Relaxed structures: InAl3B2P6

In InAl3B2P6, one Al atom in 9 (site 1 of 3) was replaced by Si or Pb. All runs used one cell of 36 atoms, in which the atoms and the lattice relaxed.

InAl3B2P6 (P3m1), relaxed in vdW-DF2 (VASP):
{"group": "P3m1", "cell": {"a": 3.768, "c": 18.995}, "sites": [["Al", "1b", "1/3", "2/3", 0.6569], ["Al", "1c", "2/3", "1/3", 0.4842], ["Al", "1c", "2/3", "1/3", 0.8296], ["B", "1b", "1/3", "2/3", 0.3314], ["B", "1c", "2/3", "1/3", 0.1906], ["In", "1b", "1/3", "2/3", 0.0193], ["P", "1b", "1/3", "2/3", 0.1566], ["P", "1b", "1/3", "2/3", 0.4371], ["P", "1b", "1/3", "2/3", 0.7832], ["P", "1c", "2/3", "1/3", 0.2963], ["P", "1c", "2/3", "1/3", 0.6102], ["P", "1c", "2/3", "1/3", 0.9547]]}

Si substituting for Al (site 1 of 3) in InAl3B2P6 (P3m1), 1 in 9, spin-polarized, relaxed in r2SCAN (VASP):
{"group": "P31m", "cell": {"a": 6.371, "c": 18.53}, "sites": [["Al", "1a", 0, 0, 0.834], ["Al", "2b", "1/3", "2/3", 0.4851], ["Al", "2b", "1/3", "2/3", 0.831], ["Al", "3c", 0, 0.6694, 0.6568], ["B", "1a", 0, 0, 0.1896], ["B", "2b", "1/3", "2/3", 0.1901], ["B", "3c", 0, 0.6658, 0.3286], ["In", "3c", 0, 0.6644, 0.0214], ["P", "1a", 0, 0, 0.297], ["P", "1a", 0, 0, 0.6021], ["P", "1a", 0, 0, 0.9585], ["P", "2b", "1/3", "2/3", 0.2972], ["P", "2b", "1/3", "2/3", 0.6103], ["P", "2b", "1/3", "2/3", 0.956], ["P", "3c", 0, 0.6657, 0.1578], ["P", "3c", 0, 0.6698, 0.7829], ["P", "3c", 0, 0.6719, 0.4361], ["Si", "1a", 0, 0, 0.4786]]}

Si substituting for Al (site 1 of 3) in InAl3B2P6 (P3m1), 1 in 9, spin-polarized, relaxed in PBEsol (VASP):
{"group": "P31m", "cell": {"a": 6.336, "c": 18.534}, "sites": [["Al", "1a", 0, 0, 0.8357], ["Al", "2b", "1/3", "2/3", 0.4848], ["Al", "2b", "1/3", "2/3", 0.8315], ["Al", "3c", 0, 0.6714, 0.6568], ["B", "1a", 0, 0, 0.1895], ["B", "2b", "1/3", "2/3", 0.19], ["B", "3c", 0, 0.6648, 0.3272], ["In", "3c", 0, 0.6635, 0.0233], ["P", "1a", 0, 0, 0.297], ["P", "1a", 0, 0, 0.6], ["P", "1a", 0, 0, 0.9603], ["P", "2b", "1/3", "2/3", 0.297], ["P", "2b", "1/3", "2/3", 0.61], ["P", "2b", "1/3", "2/3", 0.9567], ["P", "3c", 0, 0.6656, 0.1591], ["P", "3c", 0, 0.6708, 0.7829], ["P", "3c", 0, 0.6708, 0.4343], ["Si", "1a", 0, 0, 0.4767]]}

Si substituting for Al (site 1 of 3) in InAl3B2P6 (P3m1), 1 in 9, spin-polarized, relaxed in vdW-DF2 (VASP):
{"group": "P31m", "cell": {"a": 6.526, "c": 18.864}, "sites": [["Al", "1a", 0, 0, 0.8313], ["Al", "2b", "1/3", "2/3", 0.485], ["Al", "2b", "1/3", "2/3", 0.8295], ["Al", "3c", 0, 0.6676, 0.6562], ["B", "1a", 0, 0, 0.1912], ["B", "2b", "1/3", "2/3", 0.1916], ["B", "3c", 0, 0.6653, 0.3306], ["In", "3c", 0, 0.6653, 0.0197], ["P", "1a", 0, 0, 0.2976], ["P", "1a", 0, 0, 0.6045], ["P", "1a", 0, 0, 0.956], ["P", "2b", "1/3", "2/3", 0.2978], ["P", "2b", "1/3", "2/3", 0.6104], ["P", "2b", "1/3", "2/3", 0.9544], ["P", "3c", 0, 0.666, 0.158], ["P", "3c", 0, 0.6688, 0.7824], ["P", "3c", 0, 0.6696, 0.4372], ["Si", "1a", 0, 0, 0.4795]]}

Pb substituting for Al (site 1 of 3) in InAl3B2P6 (P3m1), 1 in 9, relaxed in r2SCAN (VASP):
{"group": "P31m", "cell": {"a": 6.429, "c": 18.794}, "sites": [["Al", "1a", 0, 0, 0.8307], ["Al", "2b", "1/3", "2/3", 0.4849], ["Al", "2b", "1/3", "2/3", 0.8348], ["Al", "3c", 0, 0.6595, 0.6615], ["B", "1a", 0, 0, 0.1892], ["B", "2b", "1/3", "2/3", 0.1867], ["B", "3c", 0, 0.6461, 0.3257], ["In", "3c", 0, 0.6698, 0.0203], ["P", "1a", 0, 0, 0.2958], ["P", "1a", 0, 0, 0.6239], ["P", "1a", 0, 0, 0.9552], ["P", "2b", "1/3", "2/3", 0.2922], ["P", "2b", "1/3", "2/3", 0.6104], ["P", "2b", "1/3", "2/3", 0.9585], ["P", "3c", 0, 0.6285, 0.43], ["P", "3c", 0, 0.6626, 0.7866], ["P", "3c", 0, 0.6685, 0.155], ["Pb", "1a", 0, 0, 0.483]]}

Pb substituting for Al (site 1 of 3) in InAl3B2P6 (P3m1), 1 in 9, relaxed in PBEsol (VASP):
{"group": "P31m", "cell": {"a": 6.379, "c": 18.83}, "sites": [["Al", "1a", 0, 0, 0.8297], ["Al", "2b", "1/3", "2/3", 0.4833], ["Al", "2b", "1/3", "2/3", 0.8365], ["Al", "3c", 0, 0.6568, 0.6616], ["B", "1a", 0, 0, 0.1891], ["B", "2b", "1/3", "2/3", 0.1867], ["B", "3c", 0, 0.651, 0.3238], ["In", "3c", 0, 0.6719, 0.0226], ["P", "1a", 0, 0, 0.2955], ["P", "1a", 0, 0, 0.6253], ["P", "1a", 0, 0, 0.9546], ["P", "2b", "1/3", "2/3", 0.2919], ["P", "2b", "1/3", "2/3", 0.6087], ["P", "2b", "1/3", "2/3", 0.9601], ["P", "3c", 0, 0.6317, 0.4278], ["P", "3c", 0, 0.6604, 0.7865], ["P", "3c", 0, 0.6689, 0.1565], ["Pb", "1a", 0, 0, 0.4848]]}

Pb substituting for Al (site 1 of 3) in InAl3B2P6 (P3m1), 1 in 9, relaxed in vdW-DF2 (VASP):
{"group": "P31m", "cell": {"a": 6.613, "c": 19.117}, "sites": [["Al", "1a", 0, 0, 0.8293], ["Al", "2b", "1/3", "2/3", 0.4863], ["Al", "2b", "1/3", "2/3", 0.832], ["Al", "3c", 0, 0.6631, 0.6603], ["B", "1a", 0, 0, 0.1913], ["B", "2b", "1/3", "2/3", 0.1886], ["B", "3c", 0, 0.6183, 0.3285], ["In", "3c", 0, 0.6682, 0.0192], ["P", "1a", 0, 0, 0.2961], ["P", "1a", 0, 0, 0.6223], ["P", "1a", 0, 0, 0.9544], ["P", "2b", "1/3", "2/3", 0.2931], ["P", "2b", "1/3", "2/3", 0.6121], ["P", "2b", "1/3", "2/3", 0.9563], ["P", "3c", 0, 0.6151, 0.4312], ["P", "3c", 0, 0.6636, 0.7861], ["P", "3c", 0, 0.6684, 0.1556], ["Pb", "1a", 0, 0, 0.4772]]}
